Orthorhombic Co3Se2 from first principles

Co3Se2 was built from Ni3S2 (Cmcm) by replacing S by Se, then replacing Ni by Co.

PBEsol: plane-wave DFT (GPAW), gave the structure
PET-OMat-S: machine-learned potential, relaxed for itself

Computing times, on virtual CPUs of a shared Intel Xeon server
Method | k-points | One run
PBEsol (GPAW) | 10×10×5 | 6.3 min on 8 CPUs
PET-OMat-S | n/a | under 1 s on 1 CPU
PBEsol+DMFT (w2dynamics) | 12×12×6 | not given
One run is the wall time to compute the 10-atom cell from scratch, at fixed geometry with those k-points, plus any analysis of its bands, orbitals and charges, which differs between methods. DMFT's k-points and times are for primitive cells, which can have fewer atoms, and one run covers its bands and all the iterations of its loop.

The density of states is a broadened average over interpolated bands, and can be 20% or more from the value at the Fermi level itself. The spins were started parallel, and another order may lie lower.

Orthorhombic, Cmcm (No. 63), with a = 3.326 Å, b = 11.184 Å, c = 6.830 Å
Se 4a (0, 0, 0), 4c (0, 0.7449, 1/4)
Co 4c (0, 0.5353, 1/4), 8f (0, 0.3390, 0.061)

Formation energy (eV/atom): PBEsol gives −0.108, PET-OMat-S gives −0.046
Spin moment per atom (μB): PBEsol gives 0.16
Volume per atom (Å³): PBEsol gives 12.70, PET-OMat-S gives 13.26
Bulk modulus (GPa): PET-OMat-S gives 128
Density of states at E_F (states/eV per atom): PBEsol gives 0.87

It has no band gap in PBEsol, and the states at the Fermi level are mainly Co d. Dynamical mean-field theory (PBEsol+DMFT in w2dynamics; U = 7.3 eV and J = 0.88 eV on Co d; a static U of 3 eV on Se p) describes the paramagnet at 600 K. Such results depend on U and J, and some true Mott insulators stay metals. The paramagnet is a Fermi liquid. It has a mass enhancement of 1.7 and no large unscreened d moment.

At 0 K, PET-OMat-S finds it unstable, with imaginary vibration in a supercell of 80 atoms (down to 34i cm⁻¹).